Relaxed structures: CdCN2

Biaxial strain was applied to CdCN2 in the (100) plane. Positive strain is tensile. The atoms and the rest of the lattice relaxed, so that the only stress is the imposed one.

CdCN2 (I-42d), relaxed in HSE06:
{"group": "I-42d", "cell": {"a": 9.874, "c": 5.606}, "sites": [["C", "8d", 0.0759, 0.25, 0.625], ["Cd", "8d", 0.0466, 0.75, 0.125], ["N", "16e", 0.0772, 0.1899, 0.8154]]}

CdCN2 (I-42d), relaxed in HISS:
{"group": "I-42d", "cell": {"a": 9.78, "c": 5.604}, "sites": [["C", "8d", 0.0751, 0.25, 0.625], ["Cd", "8d", 0.0466, 0.75, 0.125], ["N", "16e", 0.0765, 0.1908, 0.8151]]}

CdCN2 (I-42d), -1.5% biaxial strain in the (100) plane, relaxed in HSE06:
{"group": "I2_12_12_1", "cell": {"a": 5.522, "b": 9.725, "c": 10.148}, "sites": [["C", "4b", 0.25, 0.0778, 0.5], ["C", "4c", 0, 0.25, 0.8281], ["Cd", "4b", 0.25, 0.453, 0], ["Cd", "4c", 0, 0.25, 0.2951], ["N", "8d", 0.0609, 0.0783, 0.4377], ["N", "8d", 0.1926, 0.3116, 0.8293]]}

CdCN2 (I-42d), -1.5% biaxial strain in the (100) plane, relaxed in PBEsol:
{"group": "I2_12_12_1", "cell": {"a": 5.553, "b": 9.569, "c": 10.004}, "sites": [["C", "4b", 0.25, 0.0767, 0.5], ["C", "4c", 0, 0.25, 0.8271], ["Cd", "4b", 0.25, 0.4555, 0], ["Cd", "4c", 0, 0.25, 0.2927], ["N", "8d", 0.0603, 0.0774, 0.4365], ["N", "8d", 0.1933, 0.3129, 0.8285]]}

CdCN2 (I-42d), -1.5% biaxial strain in the (100) plane, relaxed in r2SCAN:
{"group": "I2_12_12_1", "cell": {"a": 5.605, "b": 9.549, "c": 9.991}, "sites": [["C", "4b", 0.25, 0.0738, 0.5], ["C", "4c", 0, 0.25, 0.8245], ["Cd", "4b", 0.25, 0.4553, 0], ["Cd", "4c", 0, 0.25, 0.2928], ["N", "8d", 0.064, 0.0743, 0.4357], ["N", "8d", 0.1896, 0.3137, 0.8257]]}

CdCN2 (I-42d), -1.5% biaxial strain in the (100) plane, relaxed in HISS:
{"group": "I2_12_12_1", "cell": {"a": 5.52, "b": 9.633, "c": 10.058}, "sites": [["C", "4b", 0.25, 0.0771, 0.5], ["C", "4c", 0, 0.25, 0.8275], ["Cd", "4b", 0.25, 0.4533, 0], ["Cd", "4c", 0, 0.25, 0.2948], ["N", "8d", 0.0613, 0.0778, 0.4384], ["N", "8d", 0.1921, 0.3109, 0.8289]]}

CdCN2 (I-42d), -0.75% biaxial strain in the (100) plane, relaxed in HSE06:
{"group": "I2_12_12_1", "cell": {"a": 5.564, "b": 9.799, "c": 10.012}, "sites": [["C", "4b", 0.25, 0.0768, 0.5], ["C", "4c", 0, 0.25, 0.827], ["Cd", "4b", 0.25, 0.4532, 0], ["Cd", "4c", 0, 0.25, 0.2958], ["N", "8d", 0.0602, 0.0778, 0.4388], ["N", "8d", 0.1915, 0.3108, 0.8283]]}

CdCN2 (I-42d), -0.75% biaxial strain in the (100) plane, relaxed in PBEsol:
{"group": "I2_12_12_1", "cell": {"a": 5.595, "b": 9.641, "c": 9.861}, "sites": [["C", "4b", 0.25, 0.0757, 0.5], ["C", "4c", 0, 0.25, 0.8259], ["Cd", "4b", 0.25, 0.4557, 0], ["Cd", "4c", 0, 0.25, 0.2934], ["N", "8d", 0.0596, 0.0768, 0.4376], ["N", "8d", 0.1922, 0.3121, 0.8274]]}

CdCN2 (I-42d), -0.75% biaxial strain in the (100) plane, relaxed in r2SCAN:
{"group": "I2_12_12_1", "cell": {"a": 5.648, "b": 9.622, "c": 9.842}, "sites": [["C", "4b", 0.25, 0.0728, 0.5], ["C", "4c", 0, 0.25, 0.8232], ["Cd", "4b", 0.25, 0.4556, 0], ["Cd", "4c", 0, 0.25, 0.2934], ["N", "8d", 0.0632, 0.0737, 0.4368], ["N", "8d", 0.1886, 0.3129, 0.8244]]}

CdCN2 (I-42d), -0.75% biaxial strain in the (100) plane, relaxed in HISS:
{"group": "I2_12_12_1", "cell": {"a": 5.562, "b": 9.707, "c": 9.919}, "sites": [["C", "4b", 0.25, 0.0762, 0.5], ["C", "4c", 0, 0.25, 0.8264], ["Cd", "4b", 0.25, 0.4535, 0], ["Cd", "4c", 0, 0.25, 0.2955], ["N", "8d", 0.0606, 0.0773, 0.4395], ["N", "8d", 0.191, 0.3101, 0.8278]]}

CdCN2 (I-42d), +0.75% biaxial strain in the (100) plane, relaxed in HSE06:
{"group": "I2_12_12_1", "cell": {"a": 5.648, "b": 9.731, "c": 9.947}, "sites": [["C", "4b", 0.25, 0.0746, 0.5], ["C", "4c", 0, 0.25, 0.1751], ["Cd", "4b", 0.25, 0.4526, 0], ["Cd", "4c", 0, 0.25, 0.7036], ["N", "8d", 0.0608, 0.0759, 0.5595], ["N", "8d", 0.1909, 0.3091, 0.1735]]}

CdCN2 (I-42d), +0.75% biaxial strain in the (100) plane, relaxed in PBEsol:
{"group": "I2_12_12_1", "cell": {"a": 5.68, "b": 9.565, "c": 9.787}, "sites": [["C", "4b", 0.25, 0.0733, 0.5], ["C", "4c", 0, 0.25, 0.1764], ["Cd", "4b", 0.25, 0.4553, 0], ["Cd", "4c", 0, 0.25, 0.7063], ["N", "8d", 0.0601, 0.0748, 0.5607], ["N", "8d", 0.1915, 0.3103, 0.1746]]}

CdCN2 (I-42d), +0.75% biaxial strain in the (100) plane, relaxed in r2SCAN:
{"group": "I2_12_12_1", "cell": {"a": 5.733, "b": 9.533, "c": 9.767}, "sites": [["C", "4b", 0.25, 0.0703, 0.5], ["C", "4c", 0, 0.25, 0.1793], ["Cd", "4b", 0.25, 0.4553, 0], ["Cd", "4c", 0, 0.25, 0.7063], ["N", "8d", 0.0637, 0.0715, 0.5615], ["N", "8d", 0.188, 0.3111, 0.1776]]}

CdCN2 (I-42d), +0.75% biaxial strain in the (100) plane, relaxed in HISS:
{"group": "I2_12_12_1", "cell": {"a": 5.646, "b": 9.635, "c": 9.853}, "sites": [["C", "4b", 0.25, 0.074, 0.5], ["C", "4c", 0, 0.25, 0.1758], ["Cd", "4b", 0.25, 0.4529, 0], ["Cd", "4c", 0, 0.25, 0.704], ["N", "8d", 0.0611, 0.0754, 0.5587], ["N", "8d", 0.1904, 0.3083, 0.174]]}

CdCN2 (I-42d), +1.5% biaxial strain in the (100) plane, relaxed in HSE06:
{"group": "I2_12_12_1", "cell": {"a": 5.69, "b": 9.591, "c": 10.021}, "sites": [["C", "4b", 0.25, 0.0735, 0.5], ["C", "4c", 0, 0.25, 0.176], ["Cd", "4b", 0.25, 0.4519, 0], ["Cd", "4c", 0, 0.25, 0.704], ["N", "8d", 0.0618, 0.0748, 0.5588], ["N", "8d", 0.1912, 0.308, 0.1741]]}

CdCN2 (I-42d), +1.5% biaxial strain in the (100) plane, relaxed in PBEsol:
{"group": "I2_12_12_1", "cell": {"a": 5.722, "b": 9.413, "c": 9.86}, "sites": [["C", "4b", 0.25, 0.0718, 0.5], ["C", "4c", 0, 0.25, 0.1775], ["Cd", "4b", 0.25, 0.4545, 0], ["Cd", "4c", 0, 0.25, 0.7066], ["N", "8d", 0.0612, 0.0734, 0.56], ["N", "8d", 0.1919, 0.3092, 0.1753]]}

CdCN2 (I-42d), +1.5% biaxial strain in the (100) plane, relaxed in r2SCAN:
{"group": "I2_12_12_1", "cell": {"a": 5.776, "b": 9.374, "c": 9.84}, "sites": [["C", "4b", 0.25, 0.0687, 0.5], ["C", "4c", 0, 0.25, 0.1804], ["Cd", "4b", 0.25, 0.4545, 0], ["Cd", "4c", 0, 0.25, 0.7067], ["N", "8d", 0.0648, 0.0699, 0.5609], ["N", "8d", 0.1885, 0.3101, 0.1783]]}

CdCN2 (I-42d), +1.5% biaxial strain in the (100) plane, relaxed in HISS:
{"group": "I2_12_12_1", "cell": {"a": 5.688, "b": 9.49, "c": 9.927}, "sites": [["C", "4b", 0.25, 0.0726, 0.5], ["C", "4c", 0, 0.25, 0.1768], ["Cd", "4b", 0.25, 0.452, 0], ["Cd", "4c", 0, 0.25, 0.7042], ["N", "8d", 0.0622, 0.0741, 0.558], ["N", "8d", 0.1909, 0.3071, 0.1747]]}

CdCN2 (I-42d), +1.5% biaxial strain in the (100) plane, other dimensions held, relaxed in HSE06:
{"group": "I2_12_12_1", "cell": {"a": 5.69, "b": 9.873, "c": 10.021}, "sites": [["C", "4b", 0.25, 0.0758, 0.5], ["C", "4c", 0, 0.25, 0.1741], ["Cd", "4b", 0.25, 0.4517, 0], ["Cd", "4c", 0, 0.25, 0.7024], ["N", "8d", 0.0599, 0.0773, 0.5572], ["N", "8d", 0.1911, 0.3069, 0.1724]]}

CdCN2 (I-42d), +1.5% biaxial strain in the (100) plane, other dimensions held, relaxed in PBEsol:
{"group": "I2_12_12_1", "cell": {"a": 5.722, "b": 9.714, "c": 9.86}, "sites": [["C", "4b", 0.25, 0.0744, 0.5], ["C", "4c", 0, 0.25, 0.1754], ["Cd", "4b", 0.25, 0.4538, 0], ["Cd", "4c", 0, 0.25, 0.7045], ["N", "8d", 0.059, 0.0762, 0.558], ["N", "8d", 0.1921, 0.3077, 0.1734]]}

CdCN2 (I-42d), +1.5% biaxial strain in the (100) plane, other dimensions held, relaxed in r2SCAN:
{"group": "I2_12_12_1", "cell": {"a": 5.776, "b": 9.694, "c": 9.84}, "sites": [["C", "4b", 0.25, 0.0717, 0.5], ["C", "4c", 0, 0.25, 0.1781], ["Cd", "4b", 0.25, 0.4531, 0], ["Cd", "4c", 0, 0.25, 0.7039], ["N", "8d", 0.0619, 0.0733, 0.5581], ["N", "8d", 0.1891, 0.3078, 0.1762]]}

CdCN2 (I-42d), +1.5% biaxial strain in the (100) plane, other dimensions held, relaxed in HISS:
{"group": "I2_12_12_1", "cell": {"a": 5.688, "b": 9.78, "c": 9.927}, "sites": [["C", "4b", 0.25, 0.075, 0.5], ["C", "4c", 0, 0.25, 0.1748], ["Cd", "4b", 0.25, 0.4519, 0], ["Cd", "4c", 0, 0.25, 0.7025], ["N", "8d", 0.0604, 0.0766, 0.5565], ["N", "8d", 0.1906, 0.3061, 0.173]]}
